Relaxed structures: NiTe

Biaxial strain was applied to NiTe in the (0001) plane. Positive strain is tensile. The atoms and the rest of the lattice relaxed, so that the only stress is the imposed one.

NiTe (P63/mmc), -0.5% biaxial strain in the (0001) plane, relaxed in PBEsol:
{"group": "P6_3/mmc", "cell": {"a": 3.953, "c": 5.198}, "sites": [["Ni", "2a", 0, 0, 0], ["Te", "2c", "1/3", "2/3", 0.25]]}

NiTe (P63/mmc), +0.5% biaxial strain in the (0001) plane, relaxed in PBEsol:
{"group": "P6_3/mmc", "cell": {"a": 3.993, "c": 5.15}, "sites": [["Ni", "2a", 0, 0, 0], ["Te", "2c", "1/3", "2/3", 0.25]]}

NiTe (P63/mmc), +1% biaxial strain in the (0001) plane, relaxed in PBEsol:
{"group": "P6_3/mmc", "cell": {"a": 4.013, "c": 5.127}, "sites": [["Ni", "2a", 0, 0, 0], ["Te", "2c", "1/3", "2/3", 0.25]]}

NiTe (P63/mmc), +1% biaxial strain in the (0001) plane, other dimensions held, relaxed in PBEsol:
{"group": "P6_3/mmc", "cell": {"a": 4.013, "c": 5.174}, "sites": [["Ni", "2a", 0, 0, 0], ["Te", "2c", "1/3", "2/3", 0.25]]}
